Relaxed structures: Pb4SnS5

In Pb4SnS5, every Pb atom was replaced by Zn, Cd or Hg. Each began in the structure of Pb4SnS5, and the atoms and the lattice relaxed within its symmetry.

Pb4SnS5 (R-3m), relaxed in vdW-DF-C09 (SIESTA):
{"group": "R-3m", "cell": {"a": 4.184, "c": 51.295}, "sites": [["Pb", "6c", 0, 0, 0.2003], ["Pb", "6c", 0, 0, 0.399], ["S", "3b", 0, 0, 0.5], ["S", "6c", 0, 0, 0.0993], ["S", "6c", 0, 0, 0.3015], ["Sn", "3a", 0, 0, 0]]}

Zn4SnS5 (R-3m), unstable to distortion according to a learned potential, relaxed in PBEsol (VASP):
{"group": "R-3m", "cell": {"a": 3.637, "c": 44.951}, "sites": [["S", "3b", 0, 0, 0.5], ["S", "6c", 0, 0, 0.1027], ["S", "6c", 0, 0, 0.2928], ["Sn", "3a", 0, 0, 0], ["Zn", "6c", 0, 0, 0.1979], ["Zn", "6c", 0, 0, 0.4058]]}

Zn4SnS5 (R-3m), unstable to distortion according to a learned potential, relaxed in vdW-DF-C09 (SIESTA):
{"group": "R-3m", "cell": {"a": 3.66, "c": 45.547}, "sites": [["S", "3a", 0, 0, 0], ["S", "6c", 0, 0, 0.2082], ["S", "6c", 0, 0, 0.3967], ["Sn", "3b", 0, 0, 0.5], ["Zn", "6c", 0, 0, 0.0944], ["Zn", "6c", 0, 0, 0.302]]}

Cd4SnS5 (R-3m), relaxed in PBEsol (VASP):
{"group": "R-3m", "cell": {"a": 3.872, "c": 47.282}, "sites": [["Cd", "6c", 0, 0, 0.0973], ["Cd", "6c", 0, 0, 0.3009], ["S", "3a", 0, 0, 0], ["S", "6c", 0, 0, 0.203], ["S", "6c", 0, 0, 0.3989], ["Sn", "3b", 0, 0, 0.5]]}

Cd4SnS5 (R-3m), relaxed in vdW-DF-C09 (SIESTA):
{"group": "R-3m", "cell": {"a": 3.893, "c": 47.412}, "sites": [["Cd", "6c", 0, 0, 0.097], ["Cd", "6c", 0, 0, 0.301], ["S", "3a", 0, 0, 0], ["S", "6c", 0, 0, 0.2038], ["S", "6c", 0, 0, 0.3986], ["Sn", "3b", 0, 0, 0.5]]}

Hg4SnS5 (R-3m), unstable to distortion according to a learned potential, relaxed in PBEsol (VASP):
{"group": "R-3m", "cell": {"a": 3.909, "c": 47.465}, "sites": [["Hg", "6c", 0, 0, 0.1989], ["Hg", "6c", 0, 0, 0.4029], ["S", "3b", 0, 0, 0.5], ["S", "6c", 0, 0, 0.0994], ["S", "6c", 0, 0, 0.3006], ["Sn", "3a", 0, 0, 0]]}

Hg4SnS5 (R-3m), unstable to distortion according to a learned potential, relaxed in vdW-DF-C09 (SIESTA):
{"group": "R-3m", "cell": {"a": 3.924, "c": 47.571}, "sites": [["Hg", "6c", 0, 0, 0.199], ["Hg", "6c", 0, 0, 0.4027], ["S", "3b", 0, 0, 0.5], ["S", "6c", 0, 0, 0.1003], ["S", "6c", 0, 0, 0.2986], ["Sn", "3a", 0, 0, 0]]}

Hg4SnS5 (R-3m), held on the lattice of Pb4SnS5, relaxed in r2SCAN (VASP):
{"group": "R-3m", "cell": {"a": 4.202, "c": 51.472}, "sites": [["Hg", "6c", 0, 0, 0.1949], ["Hg", "6c", 0, 0, 0.4102], ["S", "3b", 0, 0, 0.5], ["S", "6c", 0, 0, 0.0954], ["S", "6c", 0, 0, 0.306], ["Sn", "3a", 0, 0, 0]]}

Hg4SnS5 (R-3m), held on the lattice of Pb4SnS5, relaxed in PBEsol (VASP):
{"group": "R-3m", "cell": {"a": 4.15, "c": 50.843}, "sites": [["Hg", "6c", 0, 0, 0.0921], ["Hg", "6c", 0, 0, 0.3036], ["S", "3a", 0, 0, 0], ["S", "6c", 0, 0, 0.1958], ["S", "6c", 0, 0, 0.4024], ["Sn", "3b", 0, 0, 0.5]]}

Hg4SnS5 (R-3m), held on the lattice of Pb4SnS5, relaxed in vdW-DF-C09 (SIESTA):
{"group": "R-3m", "cell": {"a": 4.184, "c": 51.284}, "sites": [["Hg", "6c", 0, 0, 0.0963], ["Hg", "6c", 0, 0, 0.3014], ["S", "3a", 0, 0, 0], ["S", "6c", 0, 0, 0.201], ["S", "6c", 0, 0, 0.4004], ["Sn", "3b", 0, 0, 0.5]]}
